Cubic Ca4Ag16BiSb3 from first principles

Ca4Ag16BiSb3 was derived from CaAg4Bi (F-43m) by replacing 75% of the Bi by Sb in an ordered pattern.

Method
Structure relaxed by r2SCAN in our DFT code. Relaxed separately: PBEsol (our DFT code), the machine-learned potential PET-MAD-S 1.6 and OFR2 (VASP).

Computing times, on virtual CPUs of a shared AMD EPYC server
Method | k-points | One run
r2SCAN (our DFT code) | 4×4×4 | 1.7 min on 2 CPUs
PBEsol (our DFT code) | 4×4×4 | 53 s on 2 CPUs
r2SCAN+SOC (our DFT code) | 4×4×4 | 3.8 min on 8 CPUs
OFR2 (VASP) | 4×4×4 | not given
HSE06 (our DFT code) | 4×4×4 | 3.1 min on 16 CPUs
PET-MAD-S 1.6 | n/a | under 1 s on 1 CPU
One run is the wall time to compute the 24-atom cell from scratch, at fixed geometry with those k-points, plus any analysis of its bands, orbitals and charges, which differs between methods.

OFR2 is an orbital-free form of r2SCAN, made for metals, which takes the density's Laplacian in place of the kinetic energy density. The density of states is a broadened average over interpolated bands, and can be 20% or more from the value at the Fermi level itself.

Structure
data_Ca4Ag16BiSb3
_symmetry_space_group_name_H-M 'P-43m'
_symmetry_Int_Tables_number 215
_cell_length_a 7.973
_cell_length_b 7.973
_cell_length_c 7.973
_cell_angle_alpha 90
_cell_angle_beta 90
_cell_angle_gamma 90
loop_
_atom_site_label
_atom_site_fract_x
_atom_site_fract_y
_atom_site_fract_z
Ca1 0.2475 0.2475 0.7525
Ag1 0.1244 0.1244 0.1244
Ag2 0.1245 0.3755 0.3755
Sb1 0 0 0.5
Bi1 0.5 0.5 0.5

Stability
At 0 K, PBEsol finds no imaginary vibration at the zone centre.

Properties
Property | r2SCAN | PBEsol | PET-MAD-S 1.6 | OFR2
Formation energy (eV/atom) | −0.234 | −0.252 | −0.217 | −0.226
Volume per atom (Å³) | 21.12 | 20.39 | 20.95 | 20.50
Bulk modulus (GPa) | n/a | 81 | 66 | n/a
Density of states within 0.4 eV of E_F (states/eV per atom) | 0.35 | 0.34 | n/a | 0.35
Shear modulus (GPa) | n/a | 26 | 18 | n/a
Debye temperature from elasticity (K) | n/a | 217 | 180 | n/a

It has no band gap in r2SCAN. It has none in HSE06 either.